Computed properties of InAl4BiSb4 (Cm)

This crystal was modelled from GaAl4Sb5 (Cm; itself made from AlSb by substitution) by replacing Ga by In, then replacing 20% of the Sb by P in an ordered pattern, then replacing P by Bi.

Our DFT code relaxed the cell in HSE06, with our DFT code's soft PAW datasets, plane waves to 420 eV, Gaussian smearing of 0.02 eV, and energies, forces and stresses corrected to twice the k-points along each axis by r2SCAN's change. A copy was also relaxed with r2SCAN (our DFT code) and the machine-learned potential PET-MAD-S 1.6+D3(BJ).

Computing times, on virtual CPUs of a shared AMD EPYC server
Method | k-points | One run
HSE06 (our DFT code) | 4×4×4 | 2.3 min on 2 CPUs
r2SCAN (our DFT code) | 6×6×6 | 4.1 min on 1 CPU
r2SCAN+rVV10 (VASP) | 6×6×6 | not given
r2SCAN-L (VASP) | 6×6×6 | not given
TPSSh (VASP) | 3×3×3 | not given
PET-MAD-S 1.6+D3(BJ) | n/a | under 1 s on 1 CPU
One run is the wall time to compute the 10-atom cell from scratch, at fixed geometry with those k-points, plus any analysis of its bands, orbitals and charges, which differs between methods. Semilocal runs correct the energies, forces and stresses of HSE06 (our DFT code) for a coarse k-mesh, and a single run's time leaves them out.

Spin-orbit coupling is left out of the properties listed below, though the crystal holds Bi and Sb. The HSE06 k-mesh is coarse, which can put its gap about 0.05 eV off. A review of the runs doubts the band gap from LDA (GPAW), as the result may owe much to the strain of another method's geometry.

The crystal is monoclinic (Cm). Its primitive cell in fractional coordinates:
a, b, c = 4.437, 7.686, 9.929 Å; α, β, γ = 75°, 102.91°, 106.78°
Al 0.0067 0.0056 0.0079
Al 0.1992 0.6021 0.7962
Al 0.5964 0.7964 0.3965
Al 0.7991 0.3994 0.1988
In 0.3983 0.1962 0.6004
Bi 0.8024 0.6566 0.9482
Sb 0.0077 0.2519 0.7635
Sb 0.1893 0.8344 0.5442
Sb 0.3979 0.4557 0.3401
Sb 0.603 0.0518 0.1542

Property | Method and value
Band gap (eV) | HSE06 gives 1.39, r2SCAN gives 1.15
Formation energy (eV/atom) | HSE06 gives −0.221, r2SCAN gives −0.208, PET-MAD-S 1.6+D3(BJ) gives −0.165
Volume per atom (Å³) | HSE06 gives 30.91, r2SCAN gives 31.05, PET-MAD-S 1.6+D3(BJ) gives 30.58
Bulk modulus (GPa) | PET-MAD-S 1.6+D3(BJ) gives 49

In HSE06 the gap is direct. LDA in the program GPAW disagrees on the band gap, giving 0.54 eV. PBEsol in our DFT code disagrees on the band gap, giving 0.68 eV.

At 0 K, HSE06 finds no imaginary vibration at the zone centre.